Relaxed structures: BN

A uniaxial stress strained BN along [0001]. Positive strain is tensile. The atoms and the rest of the lattice relaxed, so that the only stress is the imposed one.

BN (P63/mmc), unstable to distortion according to a learned potential, relaxed in optB88-vdW (SIESTA):
{"group": "P6_3/mmc", "cell": {"a": 2.533, "c": 6.467}, "sites": [["B", "2b", 0, 0, 0.25], ["N", "2d", "1/3", "2/3", 0.75]]}

BN (P63/mmc), +1% uniaxial strain along [0001], relaxed in r2SCAN+rVV10 (VASP):
{"group": "P6_3/mmc", "cell": {"a": 2.501, "c": 6.597}, "sites": [["B", "2b", 0, 0, 0.25], ["N", "2d", "1/3", "2/3", 0.75]]}

BN (P63/mmc), +1% uniaxial strain along [0001], relaxed in rev-vdW-DF2 (VASP):
{"group": "P6_3/mmc", "cell": {"a": 2.51, "c": 6.613}, "sites": [["B", "2b", 0, 0, 0.25], ["N", "2d", "1/3", "2/3", 0.75]]}

BN (P63/mmc), +1% uniaxial strain along [0001], relaxed in LDA (Quantum ESPRESSO):
{"group": "P6_3/mmc", "cell": {"a": 2.491, "c": 6.583}, "sites": [["B", "2b", 0, 0, 0.25], ["N", "2d", "1/3", "2/3", 0.75]]}

BN (P63/mmc), +1% uniaxial strain along [0001], relaxed in optB88-vdW (SIESTA):
{"group": "P6_3/mmc", "cell": {"a": 2.533, "c": 6.531}, "sites": [["B", "2b", 0, 0, 0.25], ["N", "2d", "1/3", "2/3", 0.75]]}

BN (P63/mmc), +2% uniaxial strain along [0001], relaxed in r2SCAN+rVV10 (VASP):
{"group": "P6_3/mmc", "cell": {"a": 2.501, "c": 6.662}, "sites": [["B", "2b", 0, 0, 0.25], ["N", "2d", "1/3", "2/3", 0.75]]}

BN (P63/mmc), +2% uniaxial strain along [0001], relaxed in rev-vdW-DF2 (VASP):
{"group": "P6_3/mmc", "cell": {"a": 2.51, "c": 6.679}, "sites": [["B", "2b", 0, 0, 0.25], ["N", "2d", "1/3", "2/3", 0.75]]}

BN (P63/mmc), +2% uniaxial strain along [0001], relaxed in LDA (Quantum ESPRESSO):
{"group": "P6_3/mmc", "cell": {"a": 2.491, "c": 6.648}, "sites": [["B", "2b", 0, 0, 0.25], ["N", "2d", "1/3", "2/3", 0.75]]}

BN (P63/mmc), +2% uniaxial strain along [0001], relaxed in optB88-vdW (SIESTA):
{"group": "P6_3/mmc", "cell": {"a": 2.533, "c": 6.596}, "sites": [["B", "2b", 0, 0, 0.25], ["N", "2d", "1/3", "2/3", 0.75]]}

BN (P63/mmc), +3% uniaxial strain along [0001], relaxed in r2SCAN+rVV10 (VASP):
{"group": "P6_3/mmc", "cell": {"a": 2.502, "c": 6.728}, "sites": [["B", "2b", 0, 0, 0.25], ["N", "2d", "1/3", "2/3", 0.75]]}

BN (P63/mmc), +3% uniaxial strain along [0001], relaxed in rev-vdW-DF2 (VASP):
{"group": "P6_3/mmc", "cell": {"a": 2.51, "c": 6.744}, "sites": [["B", "2b", 0, 0, 0.25], ["N", "2d", "1/3", "2/3", 0.75]]}

BN (P63/mmc), +3% uniaxial strain along [0001], relaxed in LDA (Quantum ESPRESSO):
{"group": "P6_3/mmc", "cell": {"a": 2.491, "c": 6.713}, "sites": [["B", "2b", 0, 0, 0.25], ["N", "2d", "1/3", "2/3", 0.75]]}

BN (P63/mmc), +3% uniaxial strain along [0001], relaxed in optB88-vdW (SIESTA):
{"group": "P6_3/mmc", "cell": {"a": 2.533, "c": 6.661}, "sites": [["B", "2b", 0, 0, 0.25], ["N", "2d", "1/3", "2/3", 0.75]]}

BN (P63/mmc), +3% uniaxial strain along [0001], other dimensions held, relaxed in r2SCAN+rVV10 (VASP):
{"group": "P6_3/mmc", "cell": {"a": 2.501, "c": 6.728}, "sites": [["B", "2b", 0, 0, 0.25], ["N", "2d", "1/3", "2/3", 0.75]]}

BN (P63/mmc), +3% uniaxial strain along [0001], other dimensions held, relaxed in rev-vdW-DF2 (VASP):
{"group": "P6_3/mmc", "cell": {"a": 2.51, "c": 6.744}, "sites": [["B", "2b", 0, 0, 0.25], ["N", "2d", "1/3", "2/3", 0.75]]}

BN (P63/mmc), +3% uniaxial strain along [0001], other dimensions held, relaxed in LDA (Quantum ESPRESSO):
{"group": "P6_3/mmc", "cell": {"a": 2.491, "c": 6.713}, "sites": [["B", "2b", 0, 0, 0.25], ["N", "2d", "1/3", "2/3", 0.75]]}

BN (P63/mmc), +3% uniaxial strain along [0001], other dimensions held, relaxed in optB88-vdW (SIESTA):
{"group": "P6_3/mmc", "cell": {"a": 2.533, "c": 6.661}, "sites": [["B", "2b", 0, 0, 0.25], ["N", "2d", "1/3", "2/3", 0.75]]}
